Relaxed structures: ZrTi3Pd12

One point defect at a time was put into ZrTi3Pd12: Zr-on-Pd antisite (site 1 of 5); Pd vacancy (site 4 of 5). The perfect cell has 32 atoms. Its lattice was held, and the atoms relaxed.

A neutral Zr-on-Pd antisite (site 1 of 5) in ZrTi3Pd12 (P4/mmm), 32-atom cell, relaxed in r2SCAN:
{"group": "I4/mmm", "cell": {"a": 5.548, "c": 31.321}, "sites": [["Pd", "2b", 0, 0, 0.5], ["Pd", "4e", 0, 0, 0.1274], ["Pd", "4e", 0, 0, 0.2502], ["Pd", "4e", 0, 0, 0.3709], ["Pd", "16m", 0.2459, 0.2459, 0.4333], ["Pd", "16m", 0.2492, 0.2492, 0.1891], ["Ti", "4d", 0, 0.5, 0.25], ["Ti", "8g", 0, 0.5, 0.1269], ["Zr", "2a", 0, 0, 0], ["Zr", "4c", 0, 0.5, 0]]}

A neutral Zr-on-Pd antisite (site 1 of 5) in ZrTi3Pd12 (P4/mmm), 32-atom cell, relaxed in PBEsol:
{"group": "I4/mmm", "cell": {"a": 5.509, "c": 31.111}, "sites": [["Pd", "2b", 0, 0, 0.5], ["Pd", "4e", 0, 0, 0.1273], ["Pd", "4e", 0, 0, 0.2502], ["Pd", "4e", 0, 0, 0.3711], ["Pd", "16m", 0.246, 0.246, 0.4335], ["Pd", "16m", 0.2492, 0.2492, 0.189], ["Ti", "4d", 0, 0.5, 0.25], ["Ti", "8g", 0, 0.5, 0.1269], ["Zr", "2a", 0, 0, 0], ["Zr", "4c", 0, 0.5, 0]]}

A neutral Pd vacancy (site 4 of 5) in ZrTi3Pd12 (P4/mmm), 32-atom cell, relaxed in r2SCAN:
31
Lattice="-3.9227 3.9227 0 -3.9227 -3.9227 0 0 -3.9227 15.6607" pbc="T T T"
Pd -5.879 1.961 0.015
Pd -1.966 1.961 0.015
Zr -3.923 -3.874 0.051
Zr -3.923 -0.049 0.051
Pd -5.884 0 2.028
Pd -1.961 0 2.028
Pd -3.923 1.961 2.058
Pd -5.818 -1.961 3.922
Pd -2.027 -1.961 3.922
Ti -3.923 -3.878 3.953
Ti -3.923 -0.045 3.953
Pd -3.923 -1.961 5.891
Pd -5.884 0 5.869
Pd -1.961 0 5.869
Pd -3.923 1.961 5.85
Ti -3.923 -3.932 7.819
Pd -5.889 -1.961 7.818
Pd -1.956 -1.961 7.818
Ti -3.923 0.009 7.819
Pd -3.923 -5.884 9.764
Pd -5.884 -3.923 9.763
Pd -1.961 -3.923 9.763
Pd -3.923 -1.961 9.763
Ti -3.923 -3.915 11.701
Pd -5.887 -1.961 11.705
Pd -1.958 -1.961 11.705
Ti -3.923 -0.008 11.701
Pd -5.884 -3.923 13.648
Pd -1.961 -3.923 13.648
Pd -3.923 -1.961 13.648
Pd -3.923 -5.884 13.653

A neutral Pd vacancy (site 4 of 5) in ZrTi3Pd12 (P4/mmm), 32-atom cell, relaxed in PBEsol:
31
Lattice="-3.8957 3.8957 0 -3.8957 -3.8957 0 0 -3.8957 15.5555" pbc="T T T"
Pd -5.833 1.948 0.013
Pd -1.959 1.948 0.013
Zr -3.896 -3.842 0.054
Zr -3.896 -0.054 0.054
Pd -5.844 0 2.014
Pd -1.948 0 2.014
Pd -3.896 1.948 2.039
Ti -3.896 -3.853 3.919
Pd -5.787 -1.948 3.897
Pd -2.005 -1.948 3.897
Ti -3.896 -0.042 3.919
Pd -3.896 -1.948 5.847
Pd -5.844 0 5.83
Pd -1.948 0 5.83
Pd -3.896 1.948 5.813
Ti -3.896 -3.903 7.766
Pd -5.849 -1.948 7.766
Pd -1.943 -1.948 7.766
Ti -3.896 0.007 7.766
Pd -3.896 -5.844 9.7
Pd -5.844 -3.896 9.698
Pd -1.948 -3.896 9.698
Pd -3.896 -1.948 9.697
Ti -3.896 -3.888 11.626
Pd -5.846 -1.948 11.628
Pd -1.946 -1.948 11.628
Ti -3.896 -0.007 11.626
Pd -3.896 -5.844 13.563
Pd -5.844 -3.896 13.559
Pd -1.948 -3.896 13.559
Pd -3.896 -1.948 13.558
